Relaxed structures: In3P2Sb

One point defect at a time was put into In3P2Sb: P-on-In antisite (next to 4 P); P-on-Sb antisite. The perfect cell has 24 atoms. Its lattice was held, and the atoms relaxed.

A neutral P-on-In antisite (next to 4 P) in In3P2Sb (P3m1), 24-atom cell, relaxed in PBEsol (VASP):
{"group": "P3m1", "cell": {"a": 8.606, "c": 10.592}, "sites": [["In", "1b", "1/3", "2/3", 0.3285], ["In", "1c", "2/3", "1/3", 0.6784], ["In", "3d", 0.1615, 0.323, 0.6954], ["In", "3d", 0.3334, 0.1667, 0.3053], ["In", "3d", 0.5001, 0.0003, 0], ["P", "1a", 0, 0, 0.2109], ["P", "1a", 0, 0, 0.996], ["P", "1c", "2/3", "1/3", 0.9214], ["P", "3d", 0.004, 0.502, 0.2422], ["P", "3d", 0.1564, 0.3127, 0.9382], ["Sb", "1b", "1/3", "2/3", 0.6001], ["Sb", "3d", 0.3283, 0.1642, 0.5739]]}

A neutral P-on-Sb antisite in In3P2Sb (P3m1), 24-atom cell, relaxed in PBEsol (VASP):
{"group": "P3m1", "cell": {"a": 8.606, "c": 10.592}, "sites": [["In", "1a", 0, 0, 0.3348], ["In", "1b", "1/3", "2/3", 0.6916], ["In", "1c", "2/3", "1/3", 0.992], ["In", "3d", 0.0003, 0.5002, 0.3139], ["In", "3d", 0.1647, 0.3295, 0.0027], ["In", "3d", 0.3143, 0.1572, 0.6793], ["P", "1a", 0, 0, 0.5834], ["P", "1b", "1/3", "2/3", 0.9328], ["P", "1c", "2/3", "1/3", 0.2362], ["P", "3d", 0.1643, 0.3286, 0.2457], ["P", "3d", 0.3298, 0.1649, 0.9212], ["Sb", "3d", 0.5001, 0.0001, 0.5803]]}
